Orthorhombic WTi2Ge3 from first principles

This crystal was built from WTi2Si3 (Amm2; itself made from TiSi2 by substitution) by replacing Si by Ge.

We optimised the atoms and lattice with plane-wave r2SCAN in VASP, keeping the symmetry. For comparison we relaxed it with PBEsol (VASP) and the machine-learned potential PET-OMat-S.

Computing times, on virtual CPUs of a shared Intel Xeon server
Method | k-points | One run
r2SCAN (VASP) | 9×10×9 | not given
r2SCAN (GPAW) | 9×10×9 | 3.5 min on 8 CPUs
PBEsol (VASP) | 9×10×9 | not given
r2SCAN+rVV10 (VASP) | 9×10×9 | not given
TASK (VASP) | 9×10×9 | not given
PET-OMat-S | n/a | under 1 s on 1 CPU
One run is the wall time to compute the 6-atom cell from scratch, at fixed geometry with those k-points, plus any analysis of its bands, orbitals and charges, which differs between methods.

A machine-learned potential finds that this structure, once disturbed, distorts and gains at least 29 meV per atom. The density of states is a broadened average over interpolated bands, and can be 20% or more from the value at the Fermi level itself.

{"space_group": "Amm2 (No. 38)", "abc_angstrom": [3.558, 3.955, 13.373], "angles": [90, 90, 90], "sites": [["Ge", "2b", 0.5, 0, 0.5806], ["Ge", "2a", 0, 0, 0.4231], ["Ge", "2a", 0, 0, 0.7393], ["Ti", "2b", 0.5, 0, 0.9036], ["Ti", "2a", 0, 0, 0.0852], ["W", "2b", 0.5, 0, 0.2682]]}

At 0 K, PET-OMat-S finds it unstable, with imaginary vibration in a supercell of 24 atoms (down to 92i cm⁻¹).

Property | r2SCAN | PBEsol | PET-OMat-S
Formation energy (eV/atom) | −0.184 | −0.265 | −0.199
Volume per atom (Å³) | 15.68 | 15.37 | 15.91
Bulk modulus (GPa) | n/a | n/a | 131
Density of states at E_F (states/eV per atom) | 0.46 | 0.51 | n/a

It has no band gap in r2SCAN, and the states at the Fermi level are mainly Ti d and W d.